Relaxed structures: Ti2NbTa2C5

The amount of W in Ti2NbTa2C5 was varied, by putting it in place of one Ti atom (site 1 of 2) in cells of 30 and 20 atoms. In each cell the atoms and the lattice relaxed.

Ti2NbTa2C5 (R3m), relaxed in PBEsol (VASP):
{"group": "R3m", "cell": {"a": 3.108, "c": 37.932}, "sites": [["C", "3a", 0, 0, 0.1011], ["C", "3a", 0, 0, 0.2985], ["C", "3a", 0, 0, 0.4996], ["C", "3a", 0, 0, 0.7003], ["C", "3a", 0, 0, 0.9003], ["Nb", "3a", 0, 0, 0.9991], ["Ta", "3a", 0, 0, 0.1999], ["Ta", "3a", 0, 0, 0.4009], ["Ti", "3a", 0, 0, 0.5997], ["Ti", "3a", 0, 0, 0.8004]]}

Ti2NbTa2C5 (R3m), relaxed in r2SCAN (VASP):
{"group": "R3m", "cell": {"a": 3.132, "c": 38.266}, "sites": [["C", "3a", 0, 0, 0.101], ["C", "3a", 0, 0, 0.2982], ["C", "3a", 0, 0, 0.4998], ["C", "3a", 0, 0, 0.7009], ["C", "3a", 0, 0, 0.9], ["Nb", "3a", 0, 0, 0.9992], ["Ta", "3a", 0, 0, 0.1998], ["Ta", "3a", 0, 0, 0.401], ["Ti", "3a", 0, 0, 0.5997], ["Ti", "3a", 0, 0, 0.8005]]}

W substituting for Ti (site 1 of 2) in Ti2NbTa2C5 (R3m), 16.7% W, relaxed in PBEsol (VASP):
30
Lattice="0.0004 -5.383 -0.0001 -4.6625 2.6919 0.0003 1.5547 -0.8976 -12.6453" pbc="T T T"
Nb -3.094 -3.582 -12.606
Nb 0.002 -3.604 -12.606
Nb -1.567 -0.89 -12.608
C 0.001 -5.375 -11.318
C -1.561 -2.696 -11.318
C -3.1 -0.004 -11.318
Ti -3.107 -1.793 -10.105
W 0 -1.794 -10.13
Ti -1.555 0.896 -10.105
C -3.101 -3.584 -8.868
C 0 -3.597 -8.868
C -1.561 -0.893 -8.869
Ta 0.001 -5.375 -7.579
Ta -1.561 -2.696 -7.579
Ta -3.101 -0.004 -7.578
C -3.108 -1.794 -6.304
C 0 -1.794 -6.323
C -1.554 0.897 -6.304
Ti -3.108 -3.588 -5.071
Ti 0 -3.589 -5.071
Ti -1.554 -0.897 -5.073
C -1.553 -2.691 -3.836
C -3.108 0 -3.836
C 0 -0.001 -3.836
Ta -3.106 -1.794 -2.567
Ta -0.003 -1.793 -2.569
Ta -1.553 0.895 -2.567
C 0.001 -3.589 -1.284
C -1.554 -0.897 -1.265
C -3.108 1.794 -1.284

W substituting for Ti (site 1 of 2) in Ti2NbTa2C5 (R3m), 25% W, relaxed in PBEsol (VASP):
20
Lattice="-1.5549 2.6932 0 1.5549 2.6932 0 -1.5549 0.8977 -25.32" pbc="T T T"
Nb 0 3.591 -25.308
C -1.555 4.489 -23.999
W -1.555 2.693 -22.783
C 0 3.591 -21.535
Ta -1.555 4.489 -20.223
C -1.555 2.693 -18.97
Ti 0 3.591 -17.722
C -1.555 4.489 -16.49
Ta -1.555 2.693 -15.22
C 0 3.591 -13.933
Nb 0 1.795 -12.618
C -1.555 2.693 -11.337
Ti 0 3.591 -10.122
C 0 1.795 -8.876
Ta -1.555 2.693 -7.602
C 0 3.591 -6.322
Ti 0 1.795 -5.087
C -1.555 2.693 -3.85
Ta 0 3.591 -2.579
C 0 1.795 -1.283

W substituting for Ti (site 1 of 2) in Ti2NbTa2C5 (R3m), 25% W, relaxed in r2SCAN (VASP):
20
Lattice="-1.5665 2.7133 0 1.5665 2.7133 0 -1.5665 0.9044 -25.5289" pbc="T T T"
Nb 0 3.618 -25.512
C -1.567 4.522 -24.172
W -1.567 2.713 -22.96
C 0 3.618 -21.709
Ta -1.567 4.522 -20.398
C -1.567 2.713 -19.145
Ti 0 3.618 -17.877
C -1.567 4.522 -16.629
Ta -1.567 2.713 -15.356
C 0 3.618 -14.074
Nb 0 1.809 -12.727
C -1.567 2.713 -11.42
Ti 0 3.618 -10.202
C 0 1.809 -8.934
Ta -1.567 2.713 -7.657
C 0 3.618 -6.377
Ti 0 1.809 -5.128
C -1.567 2.713 -3.87
Ta 0 3.618 -2.601
C 0 1.809 -1.307
